Relaxed structures: KNiF3

One point defect at a time was put into KNiF3: F vacancy; K vacancy; Ni vacancy. The perfect cell has 40 atoms. Its lattice was held, and the atoms relaxed.

KNiF3 (Pm-3m), spin-polarized, relaxed in r2SCAN+rVV10 (our DFT code):
{"group": "Pm-3m", "cell": {"a": 3.977}, "sites": [["F", "3c", 0, 0.5, 0.5], ["K", "1a", 0, 0, 0], ["Ni", "1b", 0.5, 0.5, 0.5]]}

A neutral K vacancy in KNiF3 (Pm-3m), 40-atom cell, spin-polarized, relaxed in PBE (VASP):
{"group": "Pm-3m", "cell": {"a": 8.114}, "sites": [["F", "12i", 0, 0.2556, 0.2556], ["F", "12j", 0.2502, 0.2502, 0.5], ["K", "1b", 0.5, 0.5, 0.5], ["K", "3c", 0, 0.5, 0.5], ["K", "3d", 0, 0, 0.5], ["Ni", "8g", 0.2476, 0.2476, 0.2476]]}

A neutral K vacancy in KNiF3 (Pm-3m), 40-atom cell, spin-polarized, relaxed in r2SCAN+rVV10 (our DFT code):
{"group": "Pm-3m", "cell": {"a": 7.954}, "sites": [["F", "12i", 0, 0.256, 0.256], ["F", "12j", 0.2507, 0.2507, 0.5], ["K", "1b", 0.5, 0.5, 0.5], ["K", "3c", 0, 0.5, 0.5], ["K", "3d", 0, 0, 0.5], ["Ni", "8g", 0.248, 0.248, 0.248]]}

A neutral Ni vacancy in KNiF3 (Pm-3m), 40-atom cell, spin-polarized, relaxed in PBE (VASP):
{"group": "Pm-3m", "cell": {"a": 8.114}, "sites": [["F", "6e", 0, 0, 0.2513], ["F", "6f", 0.2253, 0.5, 0.5], ["F", "12h", 0, 0.2509, 0.5], ["K", "8g", 0.259, 0.259, 0.259], ["Ni", "1a", 0, 0, 0], ["Ni", "3c", 0, 0.5, 0.5], ["Ni", "3d", 0, 0, 0.5]]}

A neutral Ni vacancy in KNiF3 (Pm-3m), 40-atom cell, spin-polarized, relaxed in r2SCAN+rVV10 (our DFT code):
{"group": "Pm-3m", "cell": {"a": 7.954}, "sites": [["F", "6e", 0, 0, 0.2517], ["F", "6f", 0.2271, 0.5, 0.5], ["F", "12h", 0, 0.2523, 0.5], ["K", "8g", 0.2579, 0.2579, 0.2579], ["Ni", "1a", 0, 0, 0], ["Ni", "3c", 0, 0.5, 0.5], ["Ni", "3d", 0, 0, 0.5]]}
